Relaxed structures: CdZn3Se4

In CdZn3Se4, every Cd atom was replaced by Mg or Hg. Each began in the structure of CdZn3Se4, and the atoms and the lattice relaxed within its symmetry.

CdZn3Se4 (P-4m2), relaxed in PBEsol (VASP):
{"group": "P-4m2", "cell": {"a": 4.053, "c": 11.574}, "sites": [["Cd", "1a", 0, 0, 0], ["Se", "2g", 0, 0.5, 0.1429], ["Se", "2g", 0, 0.5, 0.6193], ["Zn", "1d", 0, 0, 0.5], ["Zn", "2f", 0.5, 0.5, 0.2614]]}

CdZn3Se4 (P-4m2), relaxed in PBEsol+U (Quantum ESPRESSO):
{"group": "P-4m2", "cell": {"a": 4.054, "c": 11.57}, "sites": [["Cd", "1a", 0, 0, 0], ["Se", "2g", 0, 0.5, 0.1424], ["Se", "2g", 0, 0.5, 0.6195], ["Zn", "1d", 0, 0, 0.5], ["Zn", "2f", 0.5, 0.5, 0.261]]}

CdZn3Se4 (P-4m2), relaxed in r2SCAN (GPAW):
{"group": "P-4m2", "cell": {"a": 4.065, "c": 11.63}, "sites": [["Cd", "1a", 0, 0, 0], ["Se", "2g", 0, 0.5, 0.1434], ["Se", "2g", 0, 0.5, 0.6191], ["Zn", "1d", 0, 0, 0.5], ["Zn", "2f", 0.5, 0.5, 0.2617]]}

CdZn3Se4 (P-4m2), relaxed in SCAN+rVV10 (VASP):
{"group": "P-4m2", "cell": {"a": 4.065, "c": 11.528}, "sites": [["Cd", "1a", 0, 0, 0], ["Se", "2g", 0, 0.5, 0.1434], ["Se", "2g", 0, 0.5, 0.6193], ["Zn", "1d", 0, 0, 0.5], ["Zn", "2f", 0.5, 0.5, 0.2613]]}

CdZn3Se4 (P-4m2), relaxed in HSEsol (VASP):
{"group": "P-4m2", "cell": {"a": 4.043, "c": 11.559}, "sites": [["Cd", "1a", 0, 0, 0], ["Se", "2g", 0, 0.5, 0.1423], ["Se", "2g", 0, 0.5, 0.6195], ["Zn", "1d", 0, 0, 0.5], ["Zn", "2f", 0.5, 0.5, 0.2611]]}

CdZn3Se4 (P-4m2), relaxed in BLYP (SIESTA):
{"group": "P-4m2", "cell": {"a": 4.177, "c": 11.875}, "sites": [["Cd", "1a", 0, 0, 0], ["Se", "2g", 0, 0.5, 0.1428], ["Se", "2g", 0, 0.5, 0.6193], ["Zn", "1d", 0, 0, 0.5], ["Zn", "2f", 0.5, 0.5, 0.2608]]}

MgZn3Se4 (P-4m2), relaxed in PBEsol+U (Quantum ESPRESSO):
{"group": "P-4m2", "cell": {"a": 4.032, "c": 11.469}, "sites": [["Mg", "1a", 0, 0, 0], ["Se", "2g", 0, 0.5, 0.1358], ["Se", "2g", 0, 0.5, 0.6213], ["Zn", "1d", 0, 0, 0.5], ["Zn", "2f", 0.5, 0.5, 0.2573]]}

MgZn3Se4 (P-4m2), relaxed in r2SCAN (GPAW):
{"group": "P-4m2", "cell": {"a": 4.044, "c": 11.492}, "sites": [["Mg", "1a", 0, 0, 0], ["Se", "2g", 0, 0.5, 0.1356], ["Se", "2g", 0, 0.5, 0.6213], ["Zn", "1d", 0, 0, 0.5], ["Zn", "2f", 0.5, 0.5, 0.2573]]}

MgZn3Se4 (P-4m2), relaxed in SCAN+rVV10 (VASP):
{"group": "P-4m2", "cell": {"a": 4.04, "c": 11.383}, "sites": [["Mg", "1a", 0, 0, 0], ["Se", "2g", 0, 0.5, 0.1347], ["Se", "2g", 0, 0.5, 0.6217], ["Zn", "1d", 0, 0, 0.5], ["Zn", "2f", 0.5, 0.5, 0.2564]]}

MgZn3Se4 (P-4m2), relaxed in HSE06 (VASP):
{"group": "P-4m2", "cell": {"a": 4.066, "c": 11.561}, "sites": [["Mg", "1a", 0, 0, 0], ["Se", "2g", 0, 0.5, 0.1337], ["Se", "2g", 0, 0.5, 0.622], ["Zn", "1d", 0, 0, 0.5], ["Zn", "2f", 0.5, 0.5, 0.2559]]}

MgZn3Se4 (P-4m2), relaxed in BLYP (SIESTA):
{"group": "P-4m2", "cell": {"a": 4.159, "c": 11.662}, "sites": [["Mg", "1a", 0, 0, 0], ["Se", "2g", 0, 0.5, 0.1335], ["Se", "2g", 0, 0.5, 0.6221], ["Zn", "1d", 0, 0, 0.5], ["Zn", "2f", 0.5, 0.5, 0.2551]]}

HgZn3Se4 (P-4m2), relaxed in PBEsol+U (Quantum ESPRESSO):
{"group": "P-4m2", "cell": {"a": 4.061, "c": 11.603}, "sites": [["Hg", "1a", 0, 0, 0], ["Se", "2g", 0, 0.5, 0.1445], ["Se", "2g", 0, 0.5, 0.6189], ["Zn", "1d", 0, 0, 0.5], ["Zn", "2f", 0.5, 0.5, 0.262]]}

HgZn3Se4 (P-4m2), relaxed in r2SCAN (GPAW):
{"group": "P-4m2", "cell": {"a": 4.071, "c": 11.696}, "sites": [["Hg", "1a", 0, 0, 0], ["Se", "2g", 0, 0.5, 0.1466], ["Se", "2g", 0, 0.5, 0.6182], ["Zn", "1d", 0, 0, 0.5], ["Zn", "2f", 0.5, 0.5, 0.2634]]}

HgZn3Se4 (P-4m2), relaxed in SCAN+rVV10 (VASP):
{"group": "P-4m2", "cell": {"a": 4.065, "c": 11.546}, "sites": [["Hg", "1a", 0, 0, 0], ["Se", "2g", 0, 0.5, 0.145], ["Se", "2g", 0, 0.5, 0.619], ["Zn", "1d", 0, 0, 0.5], ["Zn", "2f", 0.5, 0.5, 0.2619]]}

HgZn3Se4 (P-4m2), relaxed in HSEsol (VASP):
{"group": "P-4m2", "cell": {"a": 4.05, "c": 11.578}, "sites": [["Hg", "1a", 0, 0, 0], ["Se", "2g", 0, 0.5, 0.1437], ["Se", "2g", 0, 0.5, 0.6191], ["Zn", "1d", 0, 0, 0.5], ["Zn", "2f", 0.5, 0.5, 0.2617]]}

HgZn3Se4 (P-4m2), relaxed in HSE06 (VASP):
{"group": "P-4m2", "cell": {"a": 4.098, "c": 11.719}, "sites": [["Hg", "1a", 0, 0, 0], ["Se", "2g", 0, 0.5, 0.1435], ["Se", "2g", 0, 0.5, 0.6192], ["Zn", "1d", 0, 0, 0.5], ["Zn", "2f", 0.5, 0.5, 0.2615]]}

HgZn3Se4 (P-4m2), relaxed in BLYP (SIESTA):
{"group": "P-4m2", "cell": {"a": 4.169, "c": 11.975}, "sites": [["Hg", "1a", 0, 0, 0], ["Se", "2g", 0, 0.5, 0.1447], ["Se", "2g", 0, 0.5, 0.6186], ["Zn", "1d", 0, 0, 0.5], ["Zn", "2f", 0.5, 0.5, 0.2627]]}

MgZn3Se4 (P-4m2), held on the lattice of CdZn3Se4, relaxed in PBEsol (VASP):
{"group": "P-4m2", "cell": {"a": 4.053, "c": 11.574}, "sites": [["Mg", "1a", 0, 0, 0], ["Se", "2g", 0, 0.5, 0.1362], ["Se", "2g", 0, 0.5, 0.6212], ["Zn", "1d", 0, 0, 0.5], ["Zn", "2f", 0.5, 0.5, 0.2575]]}

MgZn3Se4 (P-4m2), held on the lattice of CdZn3Se4, relaxed in PBEsol+U (Quantum ESPRESSO):
{"group": "P-4m2", "cell": {"a": 4.054, "c": 11.57}, "sites": [["Mg", "1a", 0, 0, 0], ["Se", "2g", 0, 0.5, 0.1358], ["Se", "2g", 0, 0.5, 0.6213], ["Zn", "1d", 0, 0, 0.5], ["Zn", "2f", 0.5, 0.5, 0.2572]]}

MgZn3Se4 (P-4m2), held on the lattice of CdZn3Se4, relaxed in r2SCAN (GPAW):
{"group": "P-4m2", "cell": {"a": 4.065, "c": 11.63}, "sites": [["Mg", "1a", 0, 0, 0], ["Se", "2g", 0, 0.5, 0.1357], ["Se", "2g", 0, 0.5, 0.6213], ["Zn", "1d", 0, 0, 0.5], ["Zn", "2f", 0.5, 0.5, 0.2574]]}

MgZn3Se4 (P-4m2), held on the lattice of CdZn3Se4, relaxed in SCAN+rVV10 (VASP):
{"group": "P-4m2", "cell": {"a": 4.065, "c": 11.532}, "sites": [["Mg", "1a", 0, 0, 0], ["Se", "2g", 0, 0.5, 0.1352], ["Se", "2g", 0, 0.5, 0.6213], ["Zn", "1d", 0, 0, 0.5], ["Zn", "2f", 0.5, 0.5, 0.2574]]}

MgZn3Se4 (P-4m2), held on the lattice of CdZn3Se4, relaxed in HSE06 (VASP):
{"group": "P-4m2", "cell": {"a": 4.094, "c": 11.703}, "sites": [["Mg", "1a", 0, 0, 0], ["Se", "2g", 0, 0.5, 0.1339], ["Se", "2g", 0, 0.5, 0.6219], ["Zn", "1d", 0, 0, 0.5], ["Zn", "2f", 0.5, 0.5, 0.2562]]}

MgZn3Se4 (P-4m2), held on the lattice of CdZn3Se4, relaxed in BLYP (SIESTA):
{"group": "P-4m2", "cell": {"a": 4.177, "c": 11.875}, "sites": [["Mg", "1a", 0, 0, 0], ["Se", "2g", 0, 0.5, 0.1336], ["Se", "2g", 0, 0.5, 0.6221], ["Zn", "1d", 0, 0, 0.5], ["Zn", "2f", 0.5, 0.5, 0.2552]]}
